Relaxed structures: SnSb2Te4

In SnSb2Te4, one Sn atom in 4 was replaced by P, Ru or Ta. All runs used one cell of 28 atoms, in which the atoms and the lattice relaxed.

P substituting for Sn in SnSb2Te4 (R-3m), 1 in 4, relaxed in r2SCAN+rVV10:
{"group": "R3m", "cell": {"a": 8.652, "c": 41.885}, "sites": [["P", "3a", 0, 0, 0.0173], ["Sb", "3a", 0, 0, 0.4258], ["Sb", "3a", 0, 0, 0.581], ["Sb", "9b", 0.1673, 0.3347, 0.7582], ["Sb", "9b", 0.1683, 0.3366, 0.9059], ["Sn", "9b", 0.17, 0.3401, 0.3299], ["Te", "3a", 0, 0, 0.1321], ["Te", "3a", 0, 0, 0.2876], ["Te", "3a", 0, 0, 0.7117], ["Te", "3a", 0, 0, 0.8667], ["Te", "9b", 0.0157, 0.5079, 0.7105], ["Te", "9b", 0.1667, 0.3333, 0.4641], ["Te", "9b", 0.1693, 0.3386, 0.2024], ["Te", "9b", 0.1707, 0.3415, 0.6228]]}

P substituting for Sn in SnSb2Te4 (R-3m), 1 in 4, relaxed in rVV10:
{"group": "R3m", "cell": {"a": 8.867, "c": 41.813}, "sites": [["P", "3a", 0, 0, 0.9846], ["Sb", "3a", 0, 0, 0.4213], ["Sb", "3a", 0, 0, 0.5709], ["Sb", "9b", 0.0013, 0.5006, 0.5739], ["Sb", "9b", 0.0031, 0.5015, 0.4295], ["Sn", "9b", 0.0064, 0.5032, 0.0039], ["Te", "3a", 0, 0, 0.1359], ["Te", "3a", 0, 0, 0.2877], ["Te", "3a", 0, 0, 0.7137], ["Te", "3a", 0, 0, 0.866], ["Te", "9b", 0, 0.5, 0.8669], ["Te", "9b", 0.0044, 0.5022, 0.1339], ["Te", "9b", 0.0078, 0.5039, 0.712], ["Te", "9b", 0.1771, 0.3542, 0.6232]]}

Ru substituting for Sn in SnSb2Te4 (R-3m), 1 in 4, relaxed in r2SCAN+rVV10:
{"group": "R-3m", "cell": {"a": 8.648, "c": 41.256}, "sites": [["Ru", "3a", 0, 0, 0], ["Sb", "6c", 0, 0, 0.4261], ["Sb", "18h", 0.0066, 0.5033, 0.5773], ["Sn", "9e", 0, 0.5, 0], ["Te", "6c", 0, 0, 0.1314], ["Te", "6c", 0, 0, 0.289], ["Te", "18h", 0.0078, 0.5039, 0.1299], ["Te", "18h", 0.0385, 0.5192, 0.7054]]}

Ru substituting for Sn in SnSb2Te4 (R-3m), 1 in 4, relaxed in rVV10:
{"group": "R-3m", "cell": {"a": 8.863, "c": 41.058}, "sites": [["Ru", "3a", 0, 0, 0], ["Sb", "6c", 0, 0, 0.428], ["Sb", "18h", 0.0061, 0.503, 0.5751], ["Sn", "9e", 0, 0.5, 0], ["Te", "6c", 0, 0, 0.1345], ["Te", "6c", 0, 0, 0.2877], ["Te", "18h", 0.008, 0.504, 0.1326], ["Te", "18h", 0.0407, 0.5204, 0.7062]]}

Ta substituting for Sn in SnSb2Te4 (R-3m), 1 in 4, spin-polarized, relaxed in r2SCAN+rVV10:
{"group": "R-3m", "cell": {"a": 8.667, "c": 41.524}, "sites": [["Sb", "6c", 0, 0, 0.4274], ["Sb", "18h", 0.0033, 0.5017, 0.5762], ["Sn", "9e", 0, 0.5, 0], ["Ta", "3a", 0, 0, 0], ["Te", "6c", 0, 0, 0.1313], ["Te", "6c", 0, 0, 0.2886], ["Te", "18h", 0.004, 0.502, 0.1308], ["Te", "18h", 0.0244, 0.5122, 0.7076]]}

Ta substituting for Sn in SnSb2Te4 (R-3m), 1 in 4, spin-polarized, relaxed in rVV10 (doubtful):
{"group": "R-3m", "cell": {"a": 8.949, "c": 41.002}, "sites": [["Sb", "6c", 0, 0, 0.4306], ["Sb", "18h", 0.001, 0.5005, 0.5732], ["Sn", "9e", 0, 0.5, 0], ["Ta", "3a", 0, 0, 0], ["Te", "6c", 0, 0, 0.1345], ["Te", "6c", 0, 0, 0.2872], ["Te", "18h", 0.0029, 0.5015, 0.1336], ["Te", "18h", 0.0317, 0.5159, 0.7077]]}
